Relaxed structures: GaAlP2

In GaAlP2, a fraction x of the Al atoms was replaced by In. Every composition used one cell of 8 atoms with 2 of these sites, and the atoms and the lattice relaxed.

GaAlP2 (C2/m), relaxed in LDA (GPAW):
{"group": "C2/m", "cell": {"a": 13.019, "b": 3.827, "c": 6.624, "beta": 99.79}, "sites": [["Al", "4i", 0.1499, 0, 0.7171], ["Ga", "4i", 0.1558, 0.5, 0.2172], ["P", "4i", 0.0857, 0, 0.0296], ["P", "4i", 0.086, 0.5, 0.527]]}

Ga2AlInP4 (Cm), relaxed in r2SCAN (our DFT code):
{"group": "Cm", "cell": {"a": 13.31, "b": 3.917, "c": 6.805, "beta": 99.72}, "sites": [["Al", "2a", 0.1541, 0, 0.7177], ["Ga", "2a", 0.1447, 0.5, 0.2142], ["Ga", "2a", 0.3478, 0, 0.7825], ["In", "2a", 0.3436, 0.5, 0.2815], ["P", "2a", 0.0844, 0, 0.025], ["P", "2a", 0.0887, 0.5, 0.5317], ["P", "2a", 0.416, 0.5, 0.9582], ["P", "2a", 0.4206, 0, 0.4892]]}

Ga2AlInP4 (Cm), relaxed in PBEsol (our DFT code):
{"group": "Cm", "cell": {"a": 13.272, "b": 3.903, "c": 6.778, "beta": 99.72}, "sites": [["Al", "2a", 0.1545, 0, 0.7178], ["Ga", "2a", 0.1447, 0.5, 0.2141], ["Ga", "2a", 0.348, 0, 0.7829], ["In", "2a", 0.3435, 0.5, 0.2815], ["P", "2a", 0.0846, 0, 0.0252], ["P", "2a", 0.0888, 0.5, 0.5313], ["P", "2a", 0.4158, 0.5, 0.9584], ["P", "2a", 0.4202, 0, 0.4889]]}

Ga2AlInP4 (Cm), relaxed in LDA (GPAW):
{"group": "Cm", "cell": {"a": 13.189, "b": 3.885, "c": 6.74, "beta": 99.77}, "sites": [["Al", "2a", 0.1537, 0, 0.7176], ["Ga", "2a", 0.1465, 0.5, 0.2148], ["Ga", "2a", 0.347, 0, 0.7826], ["In", "2a", 0.3438, 0.5, 0.2814], ["P", "2a", 0.0849, 0, 0.025], ["P", "2a", 0.0887, 0.5, 0.5319], ["P", "2a", 0.4158, 0.5, 0.9599], ["P", "2a", 0.4197, 0, 0.4868]]}

GaInP2 (C2/m), relaxed in r2SCAN (our DFT code):
{"group": "C2/m", "cell": {"a": 13.537, "b": 3.979, "c": 6.933, "beta": 99.61}, "sites": [["Ga", "4i", 0.1414, 0.5, 0.2144], ["In", "4i", 0.161, 0, 0.7184], ["P", "4i", 0.0822, 0.5, 0.5167], ["P", "4i", 0.0826, 0, 0.0357]]}

GaInP2 (C2/m), relaxed in PBEsol (our DFT code):
{"group": "C2/m", "cell": {"a": 13.479, "b": 3.963, "c": 6.901, "beta": 99.62}, "sites": [["Ga", "4i", 0.1416, 0.5, 0.214], ["In", "4i", 0.161, 0, 0.7183], ["P", "4i", 0.0825, 0.5, 0.5169], ["P", "4i", 0.083, 0, 0.0353]]}

GaInP2 (C2/m), relaxed in LDA (CP2K):
{"group": "C2/m", "cell": {"a": 13.362, "b": 3.937, "c": 6.856, "beta": 99.65}, "sites": [["Ga", "4i", 0.1419, 0.5, 0.2141], ["In", "4i", 0.161, 0, 0.7186], ["P", "4i", 0.0828, 0.5, 0.517], ["P", "4i", 0.0833, 0, 0.0356]]}
